Relaxed structures: SrLaCuTe3

In SrLaCuTe3, one Cu atom in 6 was replaced by Mg or Zn. All runs used one cell of 36 atoms, in which the atoms and the lattice relaxed.

SrLaCuTe3 (Cmcm), relaxed in r2SCAN:
{"group": "Cmcm", "cell": {"a": 4.455, "b": 14.562, "c": 11.957}, "sites": [["Cu", "4c", 0, 0.4711, 0.75], ["La", "4a", 0, 0, 0], ["Sr", "4c", 0, 0.2471, 0.25], ["Te", "4c", 0, 0.0785, 0.75], ["Te", "8f", 0, 0.3563, 0.5787]]}

SrLaCuTe3 (Cmcm), relaxed in PBEsol:
{"group": "Cmcm", "cell": {"a": 4.383, "b": 14.268, "c": 11.742}, "sites": [["Cu", "4c", 0, 0.4706, 0.75], ["La", "4a", 0, 0, 0], ["Sr", "4c", 0, 0.2479, 0.25], ["Te", "4c", 0, 0.0782, 0.75], ["Te", "8f", 0, 0.3536, 0.5773]]}

Mg substituting for Cu in SrLaCuTe3 (Cmcm), 1 in 6, relaxed in r2SCAN:
{"group": "Amm2", "cell": {"a": 12.011, "b": 13.349, "c": 14.668}, "sites": [["Cu", "2a", 0, 0, 0.8611], ["Cu", "4d", 0, 0.1668, 0.362], ["Cu", "4e", 0.5, 0.1617, 0.302], ["La", "4c", 0.2498, 0, 0.3325], ["La", "8f", 0.244, 0.1709, 0.8343], ["Mg", "2b", 0.5, 0, 0.8096], ["Sr", "2a", 0, 0, 0.5784], ["Sr", "2b", 0.5, 0, 0.0928], ["Sr", "4d", 0, 0.1655, 0.0786], ["Sr", "4e", 0.5, 0.1667, 0.5873], ["Te", "2a", 0, 0, 0.2551], ["Te", "2b", 0.5, 0, 0.4115], ["Te", "4c", 0.1705, 0, 0.975], ["Te", "4c", 0.3237, 0, 0.6882], ["Te", "4d", 0, 0.1671, 0.7538], ["Te", "4e", 0.5, 0.1729, 0.9143], ["Te", "8f", 0.1696, 0.1657, 0.4774], ["Te", "8f", 0.329, 0.1672, 0.1893]]}

Mg substituting for Cu in SrLaCuTe3 (Cmcm), 1 in 6, relaxed in PBEsol:
{"group": "Amm2", "cell": {"a": 11.777, "b": 13.139, "c": 14.393}, "sites": [["Cu", "2a", 0, 0, 0.8613], ["Cu", "4d", 0, 0.1671, 0.3623], ["Cu", "4e", 0.5, 0.1623, 0.3013], ["La", "4c", 0.2499, 0, 0.3325], ["La", "8f", 0.2446, 0.171, 0.8345], ["Mg", "2b", 0.5, 0, 0.8085], ["Sr", "2a", 0, 0, 0.5799], ["Sr", "2b", 0.5, 0, 0.091], ["Sr", "4d", 0, 0.1656, 0.0796], ["Sr", "4e", 0.5, 0.1658, 0.5874], ["Te", "2a", 0, 0, 0.2554], ["Te", "2b", 0.5, 0, 0.4113], ["Te", "4c", 0.172, 0, 0.9775], ["Te", "4c", 0.3201, 0, 0.685], ["Te", "4d", 0, 0.167, 0.754], ["Te", "4e", 0.5, 0.1749, 0.9147], ["Te", "8f", 0.1709, 0.1655, 0.48], ["Te", "8f", 0.3274, 0.1671, 0.1864]]}

Zn substituting for Cu in SrLaCuTe3 (Cmcm), 1 in 6, relaxed in r2SCAN:
{"group": "Amm2", "cell": {"a": 12.0, "b": 13.302, "c": 14.63}, "sites": [["Cu", "2a", 0, 0, 0.8623], ["Cu", "4d", 0, 0.1671, 0.3629], ["Cu", "4e", 0.5, 0.1647, 0.3026], ["La", "4c", 0.2499, 0, 0.3326], ["La", "8f", 0.2455, 0.1694, 0.8344], ["Sr", "2a", 0, 0, 0.5777], ["Sr", "2b", 0.5, 0, 0.0919], ["Sr", "4d", 0, 0.1658, 0.0794], ["Sr", "4e", 0.5, 0.1679, 0.5858], ["Te", "2a", 0, 0, 0.2559], ["Te", "2b", 0.5, 0, 0.4111], ["Te", "4c", 0.1707, 0, 0.9765], ["Te", "4c", 0.329, 0, 0.6893], ["Te", "4d", 0, 0.1666, 0.7545], ["Te", "4e", 0.5, 0.1669, 0.911], ["Te", "8f", 0.1705, 0.166, 0.4781], ["Te", "8f", 0.3291, 0.1675, 0.189], ["Zn", "2b", 0.5, 0, 0.8053]]}

Zn substituting for Cu in SrLaCuTe3 (Cmcm), 1 in 6, relaxed in PBEsol:
{"group": "Amm2", "cell": {"a": 11.776, "b": 13.087, "c": 14.348}, "sites": [["Cu", "2a", 0, 0, 0.863], ["Cu", "4d", 0, 0.1673, 0.3635], ["Cu", "4e", 0.5, 0.1652, 0.3021], ["La", "4c", 0.25, 0, 0.3326], ["La", "8f", 0.246, 0.1693, 0.8345], ["Sr", "2a", 0, 0, 0.579], ["Sr", "2b", 0.5, 0, 0.0906], ["Sr", "4d", 0, 0.1659, 0.0804], ["Sr", "4e", 0.5, 0.1674, 0.5852], ["Te", "2a", 0, 0, 0.2563], ["Te", "2b", 0.5, 0, 0.4107], ["Te", "4c", 0.1722, 0, 0.9793], ["Te", "4c", 0.3263, 0, 0.6859], ["Te", "4d", 0, 0.1666, 0.7549], ["Te", "4e", 0.5, 0.1679, 0.9111], ["Te", "8f", 0.172, 0.166, 0.4808], ["Te", "8f", 0.3276, 0.1675, 0.1863], ["Zn", "2b", 0.5, 0, 0.8038]]}
